Trigonal CoAgSn from first principles

This crystal was derived from CoAgAl (P3m1; itself made from Al by substitution) by replacing Al by Sn.

The geometry is from PBEsol (VASP, 450 eV cutoff) under symmetry constraints. Values from the machine-learned potential SevenNet-l3i5 follow a separate relaxation.

Computing times, on virtual CPUs of a shared server
Method | k-points | One run
PBEsol (VASP) | 15×15×6 | 1.9 min on 1 CPU
LAK (VASP) | 15×15×6 | 7.3 min on 2 CPUs
SevenNet-l3i5 | n/a | under 1 s on 1 CPU
One run is the wall time to compute the 3-atom cell from scratch, at fixed geometry with those k-points, plus any analysis of its bands, orbitals and charges, which differs between methods.

A machine-learned potential finds that this structure, once disturbed, distorts and gains at least 174 meV per atom. The plasma energy is the unscreened one, from the bands' slopes on the Fermi surface, which was sampled on a fine grid of its own, and not on the k-mesh. It is not the plasmon's energy, which is shifted by transitions between bands. Among metals that have been measured, Drude fits to optical data mostly come within 10% of such values for simple and noble metals. They are up to about 40% lower for transition metals and their compounds, and lower still for strongly correlated ones. The mean over directions is a root mean square. Bulk CoAgSn was computed with parallel spins. At its relaxed geometry under PBEsol, the lower of two antiparallel starts ends within 15 meV per magnetic atom, so the true order is left open.

data_CoAgSn
_symmetry_space_group_name_H-M 'P3m1'
_symmetry_Int_Tables_number 156
_cell_length_a 3.041
_cell_length_b 3.041
_cell_length_c 6.338
_cell_angle_alpha 90
_cell_angle_beta 90
_cell_angle_gamma 120
loop_
_atom_site_label
_atom_site_fract_x
_atom_site_fract_y
_atom_site_fract_z
Sn1 0.6667 0.3333 0.3617
Co1 0.3333 0.6667 0.6599
Ag1 0 0 0.9783

Property | Method and value
Formation energy (eV/atom) | PBEsol gives 0.359, SevenNet-l3i5 gives 0.408
Spin moment per atom (μB) | PBEsol gives 0.42
Volume per atom (Å³) | PBEsol gives 16.92, SevenNet-l3i5 gives 18.15
Drude plasma energy (mean over directions), in eV | PBEsol gives 5.10

It has no band gap in PBEsol, and the states at the Fermi level are mainly Co d.

At 0 K, SevenNet-l3i5 finds it unstable, with imaginary vibration in a supercell of 12 atoms (down to 109i cm⁻¹). In PBEsol it is unstable against its elements.